Relaxed structures: Ta4FeRh

The outermost plane of Fe on both faces of a (101) film of Ta4FeRh was replaced by Mn, Co or Ru. The film has 24 atoms in its cell. They relaxed, at the in-plane lattice that an earlier step gave it.

A (101) film of Ta4FeRh, about 8 Å thick, relaxed in PBEsol:
24
Lattice="6.1215 0 0 0 7.9743 0 0 0 19.6626" pbc="T T F"
Rh 3.073 1.54 6.746
Ta 1.798 7.122 6.69
Ta 5.096 3.295 6.785
Fe 0.087 5.509 6.906
Ta 2.023 3.95 7.403
Ta 5.182 7.839 7.362
Ta 0.938 1.444 8.537
Ta 4.076 5.341 8.554
Fe 0.005 3.762 8.793
Rh 3.058 7.808 8.783
Ta 4.045 2.296 9.213
Ta 0.899 6.193 9.193
Ta 2.077 3.813 10.45
Ta 5.222 7.891 10.469
Fe 6.116 2.347 10.869
Rh 3.063 6.276 10.88
Ta 2.046 0.768 11.109
Ta 5.184 4.665 11.125
Ta 4.099 2.16 12.26
Ta 0.939 6.244 12.3
Fe 6.034 0.6 12.757
Ta 1.026 2.814 12.878
Rh 3.049 4.569 12.917
Ta 4.323 6.961 12.973

A (101) film of Ta4FeRh, about 8 Å thick, relaxed in r2SCAN:
24
Lattice="6.1215 0 0 0 7.9743 0 0 0 19.6626" pbc="T T F"
Ta 1.784 7.148 6.647
Rh 3.082 1.572 6.718
Ta 5.094 3.326 6.731
Fe 0.077 5.534 6.885
Ta 5.178 7.854 7.346
Ta 2.009 3.968 7.356
Ta 0.943 1.46 8.53
Ta 4.064 5.34 8.546
Fe 6.115 3.754 8.766
Rh 3.057 7.805 8.764
Ta 4.055 2.299 9.208
Ta 0.897 6.193 9.169
Ta 2.066 3.81 10.454
Ta 5.224 7.89 10.494
Fe 0.007 2.356 10.897
Rh 3.065 6.279 10.899
Ta 2.057 0.769 11.117
Ta 5.178 4.65 11.133
Ta 4.112 2.141 12.307
Ta 0.943 6.23 12.316
Fe 6.045 0.575 12.778
Ta 1.028 2.783 12.931
Rh 3.039 4.538 12.944
Ta 4.337 6.936 13.015

A (101) film of Ta4FeRh, about 8 Å thick, with Mn for the outermost Fe, relaxed in PBEsol:
24
Lattice="6.1215 0 0 0 7.9743 0 0 0 19.2863" pbc="T T F"
Rh 3.054 1.526 6.546
Ta 1.826 7.065 6.496
Ta 5.112 3.23 6.635
Mn 0.091 5.509 6.652
Ta 2.034 3.954 7.206
Ta 5.199 7.84 7.172
Ta 0.944 1.444 8.342
Ta 4.096 5.351 8.355
Fe 0.017 3.778 8.624
Rh 3.055 7.807 8.598
Ta 4.037 2.289 9.022
Ta 0.903 6.195 8.997
Ta 2.084 3.82 10.264
Ta 5.218 7.888 10.289
Fe 6.104 2.332 10.663
Rh 3.066 6.277 10.688
Ta 2.026 0.759 10.931
Ta 5.178 4.665 10.945
Ta 4.088 2.155 12.08
Ta 0.923 6.243 12.115
Mn 6.031 0.601 12.635
Ta 1.01 2.88 12.651
Rh 3.068 4.583 12.74
Ta 4.295 7.019 12.791

A (101) film of Ta4FeRh, about 8 Å thick, with Mn for the outermost Fe, relaxed in r2SCAN:
24
Lattice="6.1215 0 0 0 7.9743 0 0 0 19.2863" pbc="T T F"
Rh 3.059 1.555 6.521
Ta 1.807 7.109 6.45
Ta 5.101 3.268 6.582
Mn 0.086 5.538 6.637
Ta 2.016 3.973 7.155
Ta 5.189 7.864 7.152
Ta 0.946 1.457 8.34
Ta 4.078 5.349 8.344
Fe 0.007 3.759 8.59
Rh 3.056 7.806 8.581
Ta 4.054 2.293 9.025
Ta 0.898 6.197 8.962
Ta 2.068 3.816 10.261
Ta 5.224 7.886 10.324
Fe 6.115 2.35 10.697
Rh 3.065 6.277 10.705
Ta 2.043 0.76 10.942
Ta 5.176 4.652 10.946
Ta 4.106 2.137 12.131
Ta 0.933 6.22 12.134
Mn 6.035 0.571 12.65
Ta 1.021 2.842 12.704
Rh 3.062 4.554 12.765
Ta 4.315 6.975 12.836

A (101) film of Ta4FeRh, about 8 Å thick, with Co for the outermost Fe, relaxed in PBEsol:
24
Lattice="6.1215 0 0 0 7.9743 0 0 0 19.2863" pbc="T T F"
Ta 1.794 7.15 6.518
Rh 3.081 1.534 6.56
Ta 5.09 3.285 6.591
Co 0.073 5.48 6.738
Ta 2.035 3.925 7.236
Ta 5.173 7.847 7.171
Ta 0.932 1.438 8.363
Ta 4.076 5.339 8.369
Fe 0.011 3.768 8.598
Rh 3.066 7.81 8.597
Ta 4.046 2.298 9.031
Ta 0.899 6.202 9.012
Ta 2.076 3.811 10.255
Ta 5.222 7.882 10.274
Fe 6.111 2.341 10.688
Rh 3.056 6.274 10.689
Ta 2.045 0.77 10.917
Ta 5.19 4.671 10.924
Ta 4.086 2.185 12.05
Ta 0.948 6.237 12.116
Co 6.049 0.629 12.548
Ta 1.032 2.824 12.695
Rh 3.04 4.575 12.726
Ta 4.328 6.933 12.769

A (101) film of Ta4FeRh, about 8 Å thick, with Co for the outermost Fe, relaxed in r2SCAN:
24
Lattice="6.1215 0 0 0 7.9743 0 0 0 19.2863" pbc="T T F"
Rh 3.086 1.565 6.533
Ta 5.082 3.321 6.54
Ta 1.78 7.167 6.475
Co 0.056 5.507 6.718
Ta 2.021 3.946 7.193
Ta 5.171 7.856 7.162
Ta 0.94 1.458 8.35
Ta 4.062 5.335 8.366
Fe 0 3.766 8.573
Rh 3.06 7.802 8.57
Ta 4.051 2.296 9.022
Ta 0.897 6.2 8.996
Ta 2.071 3.814 10.264
Ta 5.224 7.884 10.29
Fe 0 2.344 10.714
Rh 3.061 6.282 10.716
Ta 2.06 0.774 10.92
Ta 5.182 4.651 10.937
Ta 4.101 2.164 12.094
Ta 0.951 6.228 12.124
Co 6.065 0.603 12.569
Ta 1.039 2.789 12.746
Rh 3.036 4.544 12.753
Ta 4.341 6.917 12.811

A (101) film of Ta4FeRh, about 8 Å thick, with Ru for the outermost Fe, relaxed in PBEsol:
24
Lattice="6.1215 0 0 0 7.9743 0 0 0 19.2863" pbc="T T F"
Rh 3.071 1.454 6.529
Ru 0.097 5.429 6.506
Ta 1.957 7.047 6.519
Ta 5.118 3.082 6.619
Ta 2.081 3.891 7.231
Ta 5.205 7.855 7.178
Ta 4.1 5.35 8.312
Ta 0.95 1.436 8.385
Fe 0.018 3.785 8.598
Rh 3.07 7.838 8.643
Ta 0.914 6.219 9.002
Ta 4.058 2.307 9.051
Ta 2.064 3.803 10.235
Ta 5.208 7.865 10.284
Rh 3.052 6.246 10.643
Fe 6.104 2.325 10.688
Ta 5.172 4.673 10.901
Ta 2.022 0.76 10.975
Ta 4.041 2.218 12.055
Ta 0.916 6.228 12.108
Ta 1.003 3.027 12.667
Ru 6.024 0.68 12.78
Rh 3.05 4.656 12.757
Ta 4.165 7.037 12.767

A (101) film of Ta4FeRh, about 8 Å thick, with Ru for the outermost Fe, relaxed in r2SCAN:
24
Lattice="6.1215 0 0 0 7.9743 0 0 0 19.2863" pbc="T T F"
Rh 3.067 1.463 6.494
Ru 0.078 5.449 6.474
Ta 1.927 7.075 6.48
Ta 5.108 3.096 6.578
Ta 2.07 3.904 7.198
Ta 5.193 7.877 7.156
Ta 4.094 5.346 8.304
Ta 0.95 1.448 8.381
Fe 0.011 3.774 8.567
Rh 3.065 7.834 8.623
Ta 0.91 6.217 8.986
Ta 4.062 2.305 9.05
Ta 2.059 3.804 10.236
Ta 5.211 7.866 10.3
Fe 6.111 2.335 10.719
Rh 3.056 6.25 10.663
Ta 5.172 4.661 10.905
Ta 2.027 0.763 10.982
Ta 4.051 2.205 12.088
Ta 0.928 6.206 12.13
Ta 1.013 3.013 12.708
Ru 6.043 0.661 12.812
Rh 3.055 4.647 12.792
Ta 4.195 7.009 12.806
